Computed properties of ZrFeRhIn (F-43m)

This crystal was modelled from ZrFeRhGa (F-43m) by replacing Ga by In.

Structure relaxed by r2SCAN in the program VASP. Also run on that structure: RPA@r2SCAN (VASP). Relaxed separately: PBEsol (GPAW).

Computing times, on virtual CPUs of a shared Intel Xeon server
Method | k-points | One run
r2SCAN (VASP) | 11×11×11 | not given
r2SCAN (GPAW) | 11×11×11 | 4.1 min on 2 CPUs
PBEsol (GPAW) | 11×11×11 | 69 s on 4 CPUs
HSE06 (VASP) | 10×10×10 | not given
RPA@r2SCAN (VASP) | n/a | not given
One run is the wall time to compute the 4-atom cell from scratch, at fixed geometry with those k-points, plus any analysis of its bands, orbitals and charges, which differs between methods. HSE06 (VASP) takes its exact exchange from every second k-point along each axis. The RPA's time for a cell covers about twenty starts of its program, on the primitive cell and several k-meshes, which count as one run.

The properties listed below are for a state with no moment on Fe. The RPA's numerical error is about 5 meV per atom in a crystal with a clear gap and 15 in one without, or at times three times that, so it doesn't resolve smaller differences. Its formation energies count from magnetic elements whose own energies can be 0.1 to 0.2 eV per atom off. The density of states is a broadened average over interpolated bands, and can be 20% or more from the value at the Fermi level itself.

The crystal is cubic (F-43m). Its primitive cell in fractional coordinates:
a, b, c = 4.495, 4.495, 4.495 Å; α, β, γ = 60°, 60°, 60°
Fe 0.75 0.75 0.75
In 0.5 0.5 0.5
Zr 0 0 0
Rh 0.25 0.25 0.25

Property | Method and value
Formation energy (eV/atom) | r2SCAN gives −0.369, PBEsol gives −0.446, RPA@r2SCAN gives −0.469
Volume per atom (Å³) | r2SCAN gives 16.05, PBEsol gives 15.70
Bulk modulus (GPa) | r2SCAN gives 178, PBEsol gives 184
Density of states at E_F (states/eV per atom) | r2SCAN gives 0.18, PBEsol gives 0.24
Shear modulus (GPa) | r2SCAN gives 95, PBEsol gives 88
Debye temperature from elasticity (K) | r2SCAN gives 417, PBEsol gives 400

It has no band gap in r2SCAN, and the states at the Fermi level are mainly Fe d and Rh d. The machine-learned potential MACE-MPA-0 disagrees on the shear modulus, giving 55 GPa.

At 0 K, PBEsol finds no imaginary vibration at the zone centre.